Relaxed structures: Ta2W2Ru

In Ta2W2Ru, one Ru atom in 5 was replaced by Mn or Fe. All runs used one cell of 25 atoms, in which the atoms and the lattice relaxed.

Mn substituting for Ru in Ta2W2Ru (I4/mmm), 1 in 5, relaxed in r2SCAN:
{"group": "I4/m", "cell": {"a": 7.1, "c": 15.982}, "sites": [["Mn", "2a", 0, 0, 0], ["Ru", "8h", 0.0998, 0.2999, 0.5], ["Ta", "4e", 0, 0, 0.4008], ["Ta", "16i", 0.0988, 0.2967, 0.0978], ["W", "4e", 0, 0, 0.2021], ["W", "16i", 0.0997, 0.3003, 0.2982]]}

Mn substituting for Ru in Ta2W2Ru (I4/mmm), 1 in 5, relaxed in PBEsol:
{"group": "I4/m", "cell": {"a": 7.069, "c": 15.872}, "sites": [["Mn", "2a", 0, 0, 0], ["Ru", "8h", 0.099, 0.2999, 0.5], ["Ta", "4e", 0, 0, 0.4011], ["Ta", "16i", 0.0988, 0.2966, 0.0975], ["W", "4e", 0, 0, 0.2021], ["W", "16i", 0.0996, 0.3003, 0.2982]]}

Mn substituting for Ru in Ta2W2Ru (I4/mmm), 1 in 5, relaxed in HSE06:
{"group": "I4/m", "cell": {"a": 7.087, "c": 15.973}, "sites": [["Mn", "2a", 0, 0, 0], ["Ru", "8h", 0.0996, 0.2995, 0.5], ["Ta", "4e", 0, 0, 0.4005], ["Ta", "16i", 0.0989, 0.2966, 0.098], ["W", "4e", 0, 0, 0.2022], ["W", "16i", 0.0997, 0.3004, 0.2982]]}

Fe substituting for Ru in Ta2W2Ru (I4/mmm), 1 in 5, spin-polarized, relaxed in r2SCAN:
{"group": "I4/m", "cell": {"a": 7.113, "c": 15.97}, "sites": [["Fe", "2a", 0, 0, 0], ["Ru", "8h", 0.098, 0.2981, 0.5], ["Ta", "4e", 0, 0, 0.4007], ["Ta", "16i", 0.0988, 0.2971, 0.0977], ["W", "4e", 0, 0, 0.2022], ["W", "16i", 0.0997, 0.3003, 0.2982]]}

Fe substituting for Ru in Ta2W2Ru (I4/mmm), 1 in 5, spin-polarized, relaxed in PBEsol:
{"group": "I4/m", "cell": {"a": 7.078, "c": 15.854}, "sites": [["Fe", "2a", 0, 0, 0], ["Ru", "8h", 0.0979, 0.2981, 0.5], ["Ta", "4e", 0, 0, 0.4008], ["Ta", "16i", 0.0986, 0.297, 0.0974], ["W", "4e", 0, 0, 0.202], ["W", "16i", 0.0997, 0.3003, 0.2982]]}

Fe substituting for Ru in Ta2W2Ru (I4/mmm), 1 in 5, spin-polarized, relaxed in HSE06:
{"group": "I4/m", "cell": {"a": 7.101, "c": 15.974}, "sites": [["Fe", "2a", 0, 0, 0], ["Ru", "8h", 0.0973, 0.298, 0.5], ["Ta", "4e", 0, 0, 0.4006], ["Ta", "16i", 0.0991, 0.2973, 0.0979], ["W", "4e", 0, 0, 0.2024], ["W", "16i", 0.0996, 0.3003, 0.2982]]}
